Crystal record: BaSrCa4SeTe5 (Cm)

BaSrCa4SeTe5 was built from Sr6SeTe5 (C2/m) by replacing 66.7% of the Sr by Ca in an ordered pattern, then making a 1 + 1 superlattice of Sr and Ba (001) planes (on the ordered crystal's own axes).

How was it computed?
We optimised the atoms and lattice with plane-wave HSE06 in VASP, keeping the symmetry. For comparison we relaxed it with r2SCAN (VASP) and the machine-learned potential PET-OMAD-S+D3(BJ).

Computing times, on virtual CPUs of a shared Intel Xeon server
Method | k-points | One run
HSE06 (VASP) | 2×2×2 | not given
r2SCAN (VASP) | 3×4×4 | not given
GLLB-SC (GPAW) | 3×4×4 | 7.4 min on 2 CPUs
MN15-L (VASP) | 3×4×4 | not given
LC-ωPBE (VASP) | 2×2×2 | not given
PET-OMAD-S+D3(BJ) | n/a | under 1 s on 1 CPU
One run is the wall time to compute the 12-atom cell from scratch, at fixed geometry with those k-points, plus any analysis of its bands, orbitals and charges, which differs between methods. Semilocal runs correct the energies, forces and stresses of HSE06 (VASP) for a coarse k-mesh, and a single run's time leaves them out.

Spin-orbit coupling is left out of the properties listed below, though the crystal holds Te. The HSE06 k-mesh is coarse, which can put its gap about 0.05 eV off.

Where are the atoms?
The crystal is monoclinic (Cm). Its primitive cell in POSCAR format:
BaSrCa4SeTe5
1.0
2.6536 0 7.4787
7.9432 0 0.0082
3.9716 6.8778 0.0041
Se Ba Sr Ca Te
1 1 1 4 5
Direct
0.5048 0.505 0
0.2555 0.2591 0
0.7436 0.7406 0
0.255 0.5822 0.323
0.7458 0.4164 0.6812
0.7458 0.0975 0.3188
0.255 0.9052 0.677
0.9959 0.9939 0
0.9953 0.3266 0.3583
0.9953 0.6849 0.6417
0.5039 0.1716 0.6454
0.5039 0.817 0.3545

What does the calculation predict?
Method | Band gap (eV) | Formation energy (eV/atom) | Volume per atom (Å³) | Bulk modulus (GPa)
HSE06 | 2.32 | −1.914 | 34.04 | n/a
r2SCAN | 1.95 | −1.997 | 34.19 | n/a
PET-OMAD-S+D3(BJ) | n/a | −1.752 | 31.09 | 42

In HSE06 the gap is indirect; the valence edge is mainly Te p. LC-ωPBE typically makes a semiconductor's gap 4.5 eV too wide. The hybrid LC-ωPBE in the program VASP disagrees on the band gap, giving 6.66 eV. GLLB-SC in the program GPAW disagrees on the band gap, giving 3.16 eV.

What is known of its stability?
At 0 K, PET-OMAD-S+D3(BJ) finds no imaginary vibration at the zone centre.